Relaxed structures: In2PAs

Biaxial strain was applied to In2PAs in the (0001) plane. Positive strain is tensile. Indices refer to the conventional cell of the ordered crystal (R3m). On the cubic axes of the simpler crystal in which P and As aren't told apart, (0001) is of the type {111}. The atoms and the rest of the lattice relaxed, so that the only stress is the imposed one.

In2PAs (R3m), relaxed in MS1 (VASP):
{"group": "R3m", "cell": {"a": 4.259, "c": 41.857}, "sites": [["As", "3a", 0, 0, 0.6888], ["As", "3a", 0, 0, 0.9367], ["In", "3a", 0, 0, 0.2478], ["In", "3a", 0, 0, 0.4999], ["In", "3a", 0, 0, 0.7521], ["In", "3a", 0, 0, 0.9999], ["P", "3a", 0, 0, 0.1864], ["P", "3a", 0, 0, 0.4385]]}

In2PAs (R3m), relaxed in PBEsol+D3 (SIESTA):
{"group": "R3m", "cell": {"a": 4.233, "c": 41.464}, "sites": [["As", "3a", 0, 0, 0.0635], ["As", "3a", 0, 0, 0.3112], ["In", "3a", 0, 0, 0.0001], ["In", "3a", 0, 0, 0.2477], ["In", "3a", 0, 0, 0.4999], ["In", "3a", 0, 0, 0.7524], ["P", "3a", 0, 0, 0.5615], ["P", "3a", 0, 0, 0.8138]]}

In2PAs (R3m), +1% biaxial strain in the (0001) plane, relaxed in r2SCAN (our DFT code):
{"group": "R3m", "cell": {"a": 4.29, "c": 41.389}, "sites": [["As", "3a", 0, 0, 0.6885], ["As", "3a", 0, 0, 0.9364], ["In", "3a", 0, 0, 0.0002], ["In", "3a", 0, 0, 0.248], ["In", "3a", 0, 0, 0.5002], ["In", "3a", 0, 0, 0.7524], ["P", "3a", 0, 0, 0.1861], ["P", "3a", 0, 0, 0.4382]]}

In2PAs (R3m), +1% biaxial strain in the (0001) plane, relaxed in PBEsol (our DFT code):
{"group": "R3m", "cell": {"a": 4.272, "c": 41.202}, "sites": [["As", "3a", 0, 0, 0.6886], ["As", "3a", 0, 0, 0.9363], ["In", "3a", 0, 0, 0.0002], ["In", "3a", 0, 0, 0.2479], ["In", "3a", 0, 0, 0.5002], ["In", "3a", 0, 0, 0.7525], ["P", "3a", 0, 0, 0.186], ["P", "3a", 0, 0, 0.4382]]}

In2PAs (R3m), +1% biaxial strain in the (0001) plane, relaxed in MS1 (VASP):
{"group": "R3m", "cell": {"a": 4.302, "c": 41.585}, "sites": [["As", "3a", 0, 0, 0.0636], ["As", "3a", 0, 0, 0.3115], ["In", "3a", 0, 0, 0.2477], ["In", "3a", 0, 0, 0.4998], ["In", "3a", 0, 0, 0.752], ["In", "3a", 0, 0, 0.9999], ["P", "3a", 0, 0, 0.5617], ["P", "3a", 0, 0, 0.8138]]}

In2PAs (R3m), +1% biaxial strain in the (0001) plane, relaxed in PBEsol+D3 (SIESTA):
{"group": "R3m", "cell": {"a": 4.275, "c": 41.205}, "sites": [["As", "3a", 0, 0, 0.0637], ["As", "3a", 0, 0, 0.3114], ["In", "3a", 0, 0, 0.2474], ["In", "3a", 0, 0, 0.4997], ["In", "3a", 0, 0, 0.7521], ["In", "3a", 0, 0, 0.9998], ["P", "3a", 0, 0, 0.5618], ["P", "3a", 0, 0, 0.814]]}

In2PAs (R3m), +2% biaxial strain in the (0001) plane, relaxed in r2SCAN (our DFT code):
{"group": "R3m", "cell": {"a": 4.332, "c": 41.158}, "sites": [["As", "3a", 0, 0, 0.0638], ["As", "3a", 0, 0, 0.3117], ["In", "3a", 0, 0, 0.2475], ["In", "3a", 0, 0, 0.4996], ["In", "3a", 0, 0, 0.7518], ["In", "3a", 0, 0, 0.9996], ["P", "3a", 0, 0, 0.562], ["P", "3a", 0, 0, 0.8141]]}

In2PAs (R3m), +2% biaxial strain in the (0001) plane, relaxed in PBEsol (our DFT code):
{"group": "R3m", "cell": {"a": 4.314, "c": 40.952}, "sites": [["As", "3a", 0, 0, 0.0639], ["As", "3a", 0, 0, 0.3117], ["In", "3a", 0, 0, 0.2473], ["In", "3a", 0, 0, 0.4996], ["In", "3a", 0, 0, 0.7518], ["In", "3a", 0, 0, 0.9996], ["P", "3a", 0, 0, 0.562], ["P", "3a", 0, 0, 0.8142]]}

In2PAs (R3m), +2% biaxial strain in the (0001) plane, relaxed in MS1 (VASP):
{"group": "R3m", "cell": {"a": 4.344, "c": 41.315}, "sites": [["As", "3a", 0, 0, 0.0638], ["As", "3a", 0, 0, 0.3117], ["In", "3a", 0, 0, 0.2475], ["In", "3a", 0, 0, 0.4996], ["In", "3a", 0, 0, 0.7518], ["In", "3a", 0, 0, 0.9996], ["P", "3a", 0, 0, 0.5619], ["P", "3a", 0, 0, 0.814]]}

In2PAs (R3m), +2% biaxial strain in the (0001) plane, relaxed in PBEsol+D3 (SIESTA):
{"group": "R3m", "cell": {"a": 4.318, "c": 40.95}, "sites": [["As", "3a", 0, 0, 0.0639], ["As", "3a", 0, 0, 0.3117], ["In", "3a", 0, 0, 0.2472], ["In", "3a", 0, 0, 0.4995], ["In", "3a", 0, 0, 0.7518], ["In", "3a", 0, 0, 0.9996], ["P", "3a", 0, 0, 0.562], ["P", "3a", 0, 0, 0.8142]]}

In2PAs (R3m), +3% biaxial strain in the (0001) plane, relaxed in r2SCAN (our DFT code):
{"group": "R3m", "cell": {"a": 4.375, "c": 40.935}, "sites": [["As", "3a", 0, 0, 0.064], ["As", "3a", 0, 0, 0.312], ["In", "3a", 0, 0, 0.2473], ["In", "3a", 0, 0, 0.4994], ["In", "3a", 0, 0, 0.7515], ["In", "3a", 0, 0, 0.9994], ["P", "3a", 0, 0, 0.5621], ["P", "3a", 0, 0, 0.8142]]}

In2PAs (R3m), +3% biaxial strain in the (0001) plane, relaxed in PBEsol (our DFT code):
{"group": "R3m", "cell": {"a": 4.357, "c": 40.72}, "sites": [["As", "3a", 0, 0, 0.6881], ["As", "3a", 0, 0, 0.9359], ["In", "3a", 0, 0, 0.0006], ["In", "3a", 0, 0, 0.2484], ["In", "3a", 0, 0, 0.5006], ["In", "3a", 0, 0, 0.7529], ["P", "3a", 0, 0, 0.1857], ["P", "3a", 0, 0, 0.4378]]}

In2PAs (R3m), +3% biaxial strain in the (0001) plane, relaxed in MS1 (VASP):
{"group": "R3m", "cell": {"a": 4.387, "c": 41.06}, "sites": [["As", "3a", 0, 0, 0.064], ["As", "3a", 0, 0, 0.312], ["In", "3a", 0, 0, 0.2474], ["In", "3a", 0, 0, 0.4994], ["In", "3a", 0, 0, 0.7514], ["In", "3a", 0, 0, 0.9994], ["P", "3a", 0, 0, 0.5622], ["P", "3a", 0, 0, 0.8142]]}

In2PAs (R3m), +3% biaxial strain in the (0001) plane, relaxed in PBEsol+D3 (SIESTA):
{"group": "R3m", "cell": {"a": 4.36, "c": 40.704}, "sites": [["As", "3a", 0, 0, 0.0642], ["As", "3a", 0, 0, 0.312], ["In", "3a", 0, 0, 0.247], ["In", "3a", 0, 0, 0.4993], ["In", "3a", 0, 0, 0.7516], ["In", "3a", 0, 0, 0.9994], ["P", "3a", 0, 0, 0.5622], ["P", "3a", 0, 0, 0.8144]]}

In2PAs (R3m), +3% biaxial strain in the (0001) plane, other dimensions held, relaxed in r2SCAN (our DFT code):
{"group": "R3m", "cell": {"a": 4.375, "c": 41.628}, "sites": [["As", "3a", 0, 0, 0.0638], ["As", "3a", 0, 0, 0.3117], ["In", "3a", 0, 0, 0.2475], ["In", "3a", 0, 0, 0.4997], ["In", "3a", 0, 0, 0.7518], ["In", "3a", 0, 0, 0.9997], ["P", "3a", 0, 0, 0.5619], ["P", "3a", 0, 0, 0.8139]]}

In2PAs (R3m), +3% biaxial strain in the (0001) plane, other dimensions held, relaxed in PBEsol (our DFT code):
{"group": "R3m", "cell": {"a": 4.357, "c": 41.455}, "sites": [["As", "3a", 0, 0, 0.6883], ["As", "3a", 0, 0, 0.9361], ["In", "3a", 0, 0, 0.0004], ["In", "3a", 0, 0, 0.2481], ["In", "3a", 0, 0, 0.5004], ["In", "3a", 0, 0, 0.7526], ["P", "3a", 0, 0, 0.186], ["P", "3a", 0, 0, 0.4381]]}

In2PAs (R3m), +3% biaxial strain in the (0001) plane, other dimensions held, relaxed in MS1 (VASP):
{"group": "R3m", "cell": {"a": 4.387, "c": 41.857}, "sites": [["As", "3a", 0, 0, 0.0637], ["As", "3a", 0, 0, 0.3117], ["In", "3a", 0, 0, 0.2476], ["In", "3a", 0, 0, 0.4997], ["In", "3a", 0, 0, 0.7519], ["In", "3a", 0, 0, 0.9997], ["P", "3a", 0, 0, 0.5618], ["P", "3a", 0, 0, 0.8139]]}

In2PAs (R3m), +3% biaxial strain in the (0001) plane, other dimensions held, relaxed in PBEsol+D3 (SIESTA):
{"group": "R3m", "cell": {"a": 4.36, "c": 41.465}, "sites": [["As", "3a", 0, 0, 0.0639], ["As", "3a", 0, 0, 0.3117], ["In", "3a", 0, 0, 0.2474], ["In", "3a", 0, 0, 0.4996], ["In", "3a", 0, 0, 0.7519], ["In", "3a", 0, 0, 0.9997], ["P", "3a", 0, 0, 0.5619], ["P", "3a", 0, 0, 0.8141]]}
